Orthorhombic Ta2SiGe from first principles

Ta2SiGe was derived from Ti2SiGe (Amm2) by replacing Ti by Ta.

Method
We optimised the atoms and lattice with plane-wave r2SCAN in our DFT code, keeping the symmetry. For comparison we relaxed it with PBEsol (our DFT code).

Computing times, on virtual CPUs of a shared Intel Xeon server
Method | k-points | One run
r2SCAN (our DFT code) | 10×10×10 | 2.7 min on 1 CPU
PBEsol (our DFT code) | 10×10×10 | 94 s on 1 CPU
MN12-L (VASP) | 10×10×10 | not given
LAK (VASP) | 10×10×10 | not given
HSE06 (our DFT code) | 8×8×8 | 3.5 min on 2 CPUs
One run is the wall time to compute the 4-atom cell from scratch, at fixed geometry with those k-points, plus any analysis of its bands, orbitals and charges, which differs between methods.

A machine-learned potential finds that this structure, once disturbed, distorts and gains at least 10 meV per atom. The plasma energy is the unscreened one, from the bands' slopes on the Fermi surface, which was sampled on a fine grid of its own, and not on the k-mesh. It is not the plasmon's energy, which is shifted by transitions between bands. Among metals that have been measured, Drude fits to optical data mostly come within 10% of such values for simple and noble metals. They are up to about 40% lower for transition metals and their compounds, and lower still for strongly correlated ones. The mean over directions is a root mean square. Spin-orbit coupling can matter with Ta: in tests on metals with 5d elements, it lowered the plasma energy by 5% typically and 17% at most. The product ρλ of resistivity and mean free path follows from the Fermi surface alone, which was sampled on a fine grid of its own, and not on the k-mesh. It assumes one mean free path λ for all electrons, and gives neither ρ nor λ by itself. The smaller it is, the less resistivity a thin film's or wire's surfaces add. As a guide to real films it is rough: among metals that have been measured, fits to resistivity against thickness match it for some, and are larger for most, at times tenfold. The mean over directions is a harmonic one. Spin-orbit coupling can matter with Ta: in tests on W and Pt, it raised ρλ by 10 to 25%.

Structure
data_Ta2SiGe
_symmetry_space_group_name_H-M 'Amm2'
_symmetry_Int_Tables_number 38
_cell_length_a 3.905
_cell_length_b 3.476
_cell_length_c 9.317
_cell_angle_alpha 90
_cell_angle_beta 90
_cell_angle_gamma 90
loop_
_atom_site_label
_atom_site_fract_x
_atom_site_fract_y
_atom_site_fract_z
Si1 0.5 0 0.5595
Ta1 0 0 0.0002
Ta2 0.5 0 0.283
Ge1 0 0 0.7235

Stability
At 0 K, PBEsol finds no imaginary vibration at the zone centre.

Properties
Property | r2SCAN | PBEsol
Formation energy (eV/atom) | −0.208 | −0.265
Volume per atom (Å³) | 15.81 | 15.65
Drude plasma energy (mean over directions), in eV | 5.43 | 5.20
Resistivity times mean free path, ρλ (mean over directions), in 10⁻¹⁶ Ω m² | 9.8 | 9.5

It has no band gap in r2SCAN, and the states at the Fermi level are mainly Ta d. It has none in HSE06 either. Local-orbital optB88-vdW in the program CP2K disagrees on the formation energy, giving −0.056 eV/atom.